Trigonal SrAu4CTe from first principles

This crystal was modelled from SrAg4CTe (R3m; itself made from SrAg4Sb2 by substitution) by replacing Ag by Au.

Method
We optimised the atoms and lattice with plane-wave PBE in VASP, keeping the symmetry. For comparison we relaxed it with the machine-learned potential PET-MAD-S 1.6.

Computing times, on virtual CPUs of a shared server
Method | k-points | One run
PBE (VASP) | 8×8×8 | 2.3 min on 2 CPUs
r2SCAN+D4 (VASP) | 8×8×8 | 5.3 min on 2 CPUs
PET-MAD-S 1.6 | n/a | under 1 s on 1 CPU
One run is the wall time to compute the 7-atom cell from scratch, at fixed geometry with those k-points, plus any analysis of its bands, orbitals and charges, which differs between methods.

An atom moved by 1.0 Å as the cell relaxed, so its bonds may not be those that it was built with. The cell's proportions changed by 56% as it relaxed. A machine-learned potential finds that this structure, once disturbed, distorts and gains at least 128 meV per atom. The density of states is a broadened average over interpolated bands, and can be 20% or more from the value at the Fermi level itself. The formation energy's elemental references include diamond-cubic C.

Structure
data_SrAu4CTe
_symmetry_space_group_name_H-M 'R3m'
_symmetry_Int_Tables_number 160
_cell_length_a 3.968
_cell_length_b 3.968
_cell_length_c 33.713
_cell_angle_alpha 90
_cell_angle_beta 90
_cell_angle_gamma 120
loop_
_atom_site_label
_atom_site_fract_x
_atom_site_fract_y
_atom_site_fract_z
C1 0 0 0.2619
Sr1 0 0 0.9781
Au1 0 0 0.8192
Au2 0 0 0.1983
Au3 0 0 0.5818
Au4 0 0 0.4393
Te1 0 0 0.7213

Properties
Property | Method and value
Formation energy (eV/atom) | PBE gives 0.257, PET-MAD-S 1.6 gives 0.224
Volume per atom (Å³) | PBE gives 21.89, PET-MAD-S 1.6 gives 21.69
Density of states at E_F (states/eV per atom) | PBE gives 0.64

It has no band gap in PBE.

Stability
At 0 K, PET-MAD-S 1.6 finds it unstable, with imaginary vibration at the zone centre (down to 40i cm⁻¹). In PBE it is unstable against its elements.